Relaxed structures: Cd2SeTe

In Cd2SeTe, a fraction x of the Te atoms was replaced by S. Every composition used one cell of 12 atoms with 3 of these sites, and the atoms and the lattice relaxed.

Cd6Se3Te2S (P31m), relaxed in PBEsol (our DFT code):
{"group": "P31m", "cell": {"a": 7.558, "c": 7.129}, "sites": [["Cd", "1a", 0, 0, 0.0395], ["Cd", "2b", "1/3", "2/3", 0.0009], ["Cd", "3c", 0, 0.6914, 0.528], ["S", "1a", 0, 0, 0.3959], ["Se", "3c", 0, 0.675, 0.8977], ["Te", "2b", "1/3", "2/3", 0.3946]]}

Cd6Se3Te2S (P31m), relaxed in r2SCAN (our DFT code):
{"group": "P31m", "cell": {"a": 7.631, "c": 7.194}, "sites": [["Cd", "1a", 0, 0, 0.0394], ["Cd", "2b", "1/3", "2/3", 0.0006], ["Cd", "3c", 0, 0.6913, 0.5281], ["S", "1a", 0, 0, 0.3961], ["Se", "3c", 0, 0.6751, 0.8977], ["Te", "2b", "1/3", "2/3", 0.3947]]}

Cd6Se3Te2S (P31m), relaxed in SG4 (VASP):
{"group": "P31m", "cell": {"a": 7.572, "c": 7.128}, "sites": [["Cd", "1a", 0, 0, 0.0396], ["Cd", "2b", "1/3", "2/3", 0.0004], ["Cd", "3c", 0, 0.6913, 0.5278], ["S", "1a", 0, 0, 0.3962], ["Se", "3c", 0, 0.675, 0.898], ["Te", "2b", "1/3", "2/3", 0.3947]]}

Cd6Se3Te2S (P31m), relaxed in HISS (our DFT code):
{"group": "P31m", "cell": {"a": 7.598, "c": 7.162}, "sites": [["Cd", "1a", 0, 0, 0.0391], ["Cd", "2b", "1/3", "2/3", 0.001], ["Cd", "3c", 0, 0.3087, 0.5279], ["S", "1a", 0, 0, 0.3962], ["Se", "3c", 0, 0.3252, 0.8976], ["Te", "2b", "1/3", "2/3", 0.3948]]}

Cd6Se3Te2S (P31m), relaxed in LDA (CP2K):
{"group": "P31m", "cell": {"a": 7.505, "c": 7.098}, "sites": [["Cd", "1a", 0, 0, 0.0387], ["Cd", "2b", "1/3", "2/3", 0.0015], ["Cd", "3c", 0, 0.6911, 0.5286], ["S", "1a", 0, 0, 0.3953], ["Se", "3c", 0, 0.6748, 0.8974], ["Te", "2b", "1/3", "2/3", 0.3943]]}

Cd6Se3TeS2 (P31m), relaxed in SG4 (VASP):
{"group": "P31m", "cell": {"a": 7.437, "c": 6.996}, "sites": [["Cd", "1a", 0, 0, 0.9949], ["Cd", "2b", "1/3", "2/3", 0.036], ["Cd", "3c", 0, 0.6411, 0.5186], ["S", "2b", "1/3", "2/3", 0.3982], ["Se", "3c", 0, 0.6581, 0.8961], ["Te", "1a", 0, 0, 0.396]]}

Cd6Se3TeS2 (P31m), relaxed in HISS (our DFT code):
{"group": "P31m", "cell": {"a": 7.461, "c": 7.026}, "sites": [["Cd", "1a", 0, 0, 0.9958], ["Cd", "2b", "1/3", "2/3", 0.0353], ["Cd", "3c", 0, 0.3591, 0.5191], ["S", "2b", "1/3", "2/3", 0.3977], ["Se", "3c", 0, 0.3417, 0.8961], ["Te", "1a", 0, 0, 0.3961]]}

Cd2SeS (P3m1), relaxed in HSE06 (our DFT code):
{"group": "P3m1", "cell": {"a": 4.256, "c": 6.939}, "sites": [["Cd", "1a", 0, 0, 0.9689], ["Cd", "1c", "2/3", "1/3", 0.4898], ["S", "1a", 0, 0, 0.6012], ["Se", "1c", "2/3", "1/3", 0.1056]]}

Cd2SeS (P3m1), relaxed in SG4 (VASP):
{"group": "P3m1", "cell": {"a": 4.219, "c": 6.876}, "sites": [["Cd", "1a", 0, 0, 0.9682], ["Cd", "1c", "2/3", "1/3", 0.4906], ["S", "1a", 0, 0, 0.6006], ["Se", "1c", "2/3", "1/3", 0.1061]]}

Cd2SeS (P3m1), relaxed in HISS (our DFT code):
{"group": "P3m1", "cell": {"a": 4.231, "c": 6.901}, "sites": [["Cd", "1a", 0, 0, 0.9689], ["Cd", "1c", "2/3", "1/3", 0.4897], ["S", "1a", 0, 0, 0.6013], ["Se", "1c", "2/3", "1/3", 0.1056]]}
